Relaxed structures: ZrTiInN

In ZrTiInN, one In atom in 8 (next to 6 In and 6 Ti) was replaced by Cd or Pb. All runs used one cell of 32 atoms, in which the atoms and the lattice relaxed.

Cd substituting for In (next to 6 In and 6 Ti) in ZrTiInN (P-6m2), 1 in 8, relaxed in PBE:
{"group": "P-6m2", "cell": {"a": 6.383, "c": 14.598}, "sites": [["Cd", "1b", 0, 0, 0.5], ["In", "1e", "2/3", "1/3", 0], ["In", "3j", 0.1667, 0.3334, 0], ["In", "3k", 0.5002, 0.0003, 0.5], ["N", "2h", "1/3", "2/3", 0.266], ["N", "6n", 0.3339, 0.167, 0.2655], ["Ti", "2i", "2/3", "1/3", 0.3363], ["Ti", "6n", 0.1663, 0.3326, 0.336], ["Zr", "2g", 0, 0, 0.1745], ["Zr", "6n", 0.0001, 0.5, 0.174]]}

Pb substituting for In (next to 6 In and 6 Ti) in ZrTiInN (P-6m2), 1 in 8, relaxed in PBE:
{"group": "P-6m2", "cell": {"a": 6.402, "c": 14.576}, "sites": [["In", "1e", "2/3", "1/3", 0], ["In", "3j", 0.1666, 0.3333, 0], ["In", "3k", 0.5002, 0.0005, 0.5], ["N", "2h", "1/3", "2/3", 0.2645], ["N", "6n", 0.3329, 0.1665, 0.2651], ["Pb", "1b", 0, 0, 0.5], ["Ti", "2i", "2/3", "1/3", 0.3368], ["Ti", "6n", 0.1677, 0.3355, 0.3367], ["Zr", "2g", 0, 0, 0.1742], ["Zr", "6n", 0.5001, 0.0002, 0.1742]]}
